Crystal record: Ta3WMn2 (P4/mmm)

The starting structure is a calculated one from the Alexandria database (agm003438986).

Method
Structure relaxed by r2SCAN in our DFT code. Also run on that structure: the hybrid HSE06 (our DFT code). Relaxed separately: PBEsol (our DFT code) and the machine-learned potential MACE-MPA-0.

Computing times, on virtual CPUs of a shared AMD EPYC server
Method | k-points | One run
r2SCAN (our DFT code) | 12×12×4 | 34 s on 1 CPU
r2SCAN (VASP) | 12×12×4 | not given
PBEsol (our DFT code) | 12×12×4 | 22 s on 1 CPU
r2SCAN+rVV10 (our DFT code) | 12×12×4 | 29 s on 1 CPU
HSE06 (our DFT code) | 11×11×4 | 38 s on 6 CPUs
MACE-MPA-0 | n/a | under 1 s on 1 CPU
One run is the wall time to compute the 6-atom cell from scratch, at fixed geometry with those k-points, plus any analysis of its bands, orbitals and charges, which differs between methods.

The properties listed below are for a state with no moment on Mn. The formation energy's elemental references include antiferromagnetic fcc Mn. HSE06 tends to make a metal's bands too wide and its moments too large, so a GGA is often nearer to measurement. The density of states is a broadened average over interpolated bands, and can be 20% or more from the value at the Fermi level itself.

Structure
data_Ta3WMn2
_symmetry_space_group_name_H-M 'P4/mmm'
_symmetry_Int_Tables_number 123
_cell_length_a 3.107
_cell_length_b 3.107
_cell_length_c 9.391
_cell_angle_alpha 90
_cell_angle_beta 90
_cell_angle_gamma 90
loop_
_atom_site_label
_atom_site_fract_x
_atom_site_fract_y
_atom_site_fract_z
Mn1 0.5 0.5 0.1601
Ta1 0 0 0
Ta2 0 0 0.3224
W1 0.5 0.5 0.5

Stability
At 0 K, PBEsol finds no imaginary vibration at the zone centre.

Properties
Property | r2SCAN | HSE06 | PBEsol | MACE-MPA-0
Formation energy (eV/atom) | −0.073 | n/a | −0.169 | −0.195
Volume per atom (Å³) | 15.11 | n/a | 14.84 | 15.39
Bulk modulus (GPa) | n/a | n/a | 257 | 279
Density of states at E_F (states/eV per atom) | 0.55 | 0.41 | 0.61 | n/a
Shear modulus (GPa) | n/a | n/a | 97 | 105
Debye temperature from elasticity (K) | n/a | n/a | 339 | 355
Highest phonon at Γ (cm⁻¹) | n/a | n/a | 291 | 256

It has no band gap in r2SCAN, and the states at the Fermi level are mainly Mn d and W d. It has none in HSE06 either.